Crystal record: Mo2Sb3 (C2/m)

The starting structure is a calculated one from the Alexandria database (agm002162880).

Our DFT code relaxed the cell in r2SCAN, with our DFT code's soft PAW datasets, plane waves to 500 eV, Gaussian smearing of 0.1 eV. That geometry also served for the hybrid HSE06 (our DFT code). A copy was also relaxed with PBEsol (our DFT code) and the machine-learned potential MACE-MPA-0.

Computing times, on virtual CPUs of a shared AMD EPYC server
Method | k-points | One run
r2SCAN (our DFT code) | 10×10×10 | 2.1 min on 4 CPUs
r2SCAN (VASP) | 10×10×10 | not given
PBEsol (our DFT code) | 10×10×10 | 2.6 min on 2 CPUs
r2SCAN-L (VASP) | 10×10×10 | not given
r2SCAN+SOC (our DFT code) | 10×10×10 | 2.1 min on 12 CPUs
OFR2 (VASP) | 10×10×10 | not given
HSE06 (our DFT code) | 10×10×10 | 2 min on 16 CPUs
MACE-MPA-0 | n/a | under 1 s on 1 CPU
One run is the wall time to compute the 10-atom cell from scratch, at fixed geometry with those k-points, plus any analysis of its bands, orbitals and charges, which differs between methods.

HSE06 tends to make a metal's bands too wide and its moments too large, so a GGA is often nearer to measurement. The density of states is a broadened average over interpolated bands, and can be 20% or more from the value at the Fermi level itself.

Formation energy (eV/atom): r2SCAN gives 0.015, PBEsol gives −0.026, MACE-MPA-0 gives 0.010
Volume per atom (Å³): r2SCAN gives 21.25, PBEsol gives 20.62, MACE-MPA-0 gives 21.04
Bulk modulus (GPa): MACE-MPA-0 gives 130
Density of states at E_F (states/eV per atom): r2SCAN gives 0.39, HSE06 gives 0.26, PBEsol gives 0.44
Highest phonon at Γ (cm⁻¹): PBEsol gives 265, MACE-MPA-0 gives 233

It has no band gap in r2SCAN, and the states at the Fermi level are mainly Mo d. It has none in HSE06 either.

At 0 K, PBEsol finds no imaginary vibration at the zone centre.

The crystal is monoclinic (C2/m). Its primitive cell in extended XYZ format, in Å:
10
Lattice="0 -3.4136 0 -7.2659 1.7068 -0.008 -1.2717 1.7068 -8.5699" pbc="T T T"
Mo -1.27 -1.707 -5.337
Mo -7.267 1.707 -3.241
Mo -5.54 0 -7.544
Mo -2.998 0 -1.034
Sb -4.987 -1.707 -1.628
Sb -3.55 1.707 -6.949
Sb -5.797 0 -4.759
Sb -2.741 0 -3.819
Sb -0.817 -1.707 -1.195
Sb -7.721 1.707 -7.383